Magnetic moments of CaAgMnF6 (C2/c)

The starting structure is that of LiCaVF6 (P-31c), with V replaced by Mn, and Li replaced by Ag.

VASP relaxed the atoms and the lattice in PBE+U, with PBE PAW potentials (F, Ca_pv, Mn_pv, Ag), a 520 eV cutoff, Gaussian smearing of 0.05 eV, U = 3.9 eV on Mn d and 5×5×3 k-points along the computed cell's own vectors. r2SCAN was run once at that geometry, with no U, from the same starting spins. The spins are collinear and spin–orbit coupling is left out, so no moment has an orbital part. An atom's moment is the part within a sphere round it, so the atoms' moments needn't add up to the cell's. In a test, such moments on V to Ni lay typically 0.2 to 0.4 μB from measured ordered moments. In a test, a search of spin orders like the one below ended with antiparallel spins for three in four known antiferromagnets, and with parallel ones for seven in eight ferromagnets.

Computing times, on virtual CPUs of a shared Intel Xeon server
Method | k-points | Work | Runs | Total CPU time
PBE+U (VASP) | 5×5×3 | 1 cell of 18 atoms, relaxed | 20 | 14 h
r2SCAN (VASP) | 5×5×3 | 1 cell of 18 atoms, fixed geometry | 1 | 1.9 h
A total includes any relaxation, mostly from another method's geometry, and further runs for band edges, spin states, other properties or references, whose cells and meshes can differ.

The PBE+U formation energy is against the pure elements, each relaxed by the same method but with no U on Mn. It includes the fitted corrections of Wang et al. (2021) that the Materials Project uses: −0.462 eV for each F and −1.668 eV for each Mn. In a test on known compounds, such values lay typically 0.05 eV per atom from measured enthalpies, and over 0.18 in one case of ten. It doesn't show whether the crystal is stable against other compounds.

The crystal is monoclinic (C2/c). Its 18-atom cell in JSON:
{"lattice_angstrom": [[5.667, 0.081, -0.0684], [-2.7634, 4.9482, -0.0684], [-0.1138, -0.1971, 9.574]], "species": ["F", "F", "F", "F", "F", "F", "F", "F", "F", "F", "F", "F", "Ca", "Ca", "Mn", "Mn", "Ag", "Ag"], "fractional": [[0.6942, 0.0723, 0.6292], [0.3038, 0.9233, 0.3689], [0.9406, 0.6501, 0.6283], [0.6833, 0.6186, 0.8655], [0.0574, 0.3454, 0.3699], [0.3147, 0.377, 0.1326], [0.3782, 0.3135, 0.6326], [0.9245, 0.3026, 0.8689], [0.6198, 0.6821, 0.3655], [0.0735, 0.693, 0.1292], [0.3466, 0.0562, 0.8699], [0.6514, 0.9394, 0.1283], [0.999, 0.9978, 0.4991], [0.999, 0.9978, 0.9991], [0.6666, 0.3302, 0.7491], [0.3314, 0.6654, 0.2491], [0.3223, 0.6745, 0.7491], [0.6758, 0.321, 0.2491]]}

Spin moments in μB, in the same order of atoms:
PBE+U: −0.01 −0.01 0.04 −0.01 0.04 −0.01 −0.01 −0.01 −0.01 −0.01 0.04 0.04 0.01 0.01 3.85 3.85 −0.01 −0.01
r2SCAN: 0.01 0.01 0.05 0.00 0.05 0.00 0.00 0.01 0.00 0.01 0.05 0.05 0.01 0.01 3.76 3.76 −0.01 −0.01

Property | Method and value
Net spin moment of the 18-atom cell | PBE+U gives 8.00 μB, r2SCAN gives 8.01 μB
Formation energy | PBE+U gives −2.900 eV/atom
Volume | PBE+U gives 15.03 Å³ per atom

In PBE+U the state given has parallel spins, and a gap at the computed k-points. Its spins started with sizes of 5 μB on Mn. The crystal was first relaxed from a start with parallel spins, and one other pattern of signs was then tried at that geometry. The first state was taken further. The other had antiparallel spins that cancel, and lay 9 meV per atom of Mn above it. So small a difference leaves the true order open. While the symmetry was kept, the lowest of these states had partly filled d levels and no gap. So it was relaxed again with no symmetry, which lets the d orbitals fill otherwise. That lowered it by 44 meV per atom, and gave the structure and values here. The orders weren't compared again. Any distortions of under 0.02 Å were then averaged out. The crystal started in the space group P-31c and ended in C2/c. That change may belong to this one state at 0 K, and need not be seen in a sample.